Orthorhombic ScWCo from first principles

This crystal was built from ScWFe (Imma) by replacing Fe by Co.

PBEsol: plane-wave DFT (GPAW), gave the structure
MACE-MPA-0: machine-learned potential, relaxed for itself
r2SCAN: meta-GGA DFT (VASP), at the PBEsol geometry

Computing times, on virtual CPUs of a shared Intel Xeon server
Method | k-points | One run
PBEsol (GPAW) | 9×9×9 | 2.4 min on 6 CPUs
r2SCAN (VASP) | 9×9×9 | not given
MACE-MPA-0 | n/a | under 1 s on 1 CPU
PBEsol+DMFT (w2dynamics) | 8×8×8 | not given
One run is the wall time to compute the 6-atom cell from scratch, at fixed geometry with those k-points, plus any analysis of its bands, orbitals and charges, which differs between methods. DMFT's k-points and times are for primitive cells, which can have fewer atoms, and one run covers its bands and all the iterations of its loop.

The properties listed below are for a state with no moment on Co. The density of states is a broadened average over interpolated bands, and can be 20% or more from the value at the Fermi level itself.

The crystal is orthorhombic (Imma). Its primitive cell in extended XYZ format, in Å:
6
Lattice="-2.5381 2.6004 3.5149 2.5381 -2.6004 3.5149 2.5381 2.6004 -3.5149" pbc="T T T"
Sc 0 1.3 4.418
Sc 2.538 1.3 -0.903
Co 0 0 0
Co 0 2.6 0
W 1.269 1.3 1.757
W -1.269 1.3 1.757

Property | PBEsol | MACE-MPA-0 | r2SCAN
Formation energy (eV/atom) | −0.139 | −0.082 | n/a
Volume per atom (Å³) | 15.47 | 15.88 | n/a
Bulk modulus (GPa) | n/a | 157 | n/a
Density of states at E_F (states/eV per atom) | 0.68 | n/a | 0.62

It has no band gap in PBEsol, and the states at the Fermi level are mainly Co d and W d. Dynamical mean-field theory (PBEsol+DMFT in w2dynamics; U = 7.3 eV and J = 0.88 eV on Co d) describes the paramagnet at 600 K. Such results depend on U and J. The paramagnet is a Fermi liquid. It has a mass enhancement of 1.1 and no large unscreened d moment.

At 0 K, MACE-MPA-0 finds no imaginary vibration in a supercell of 48 atoms.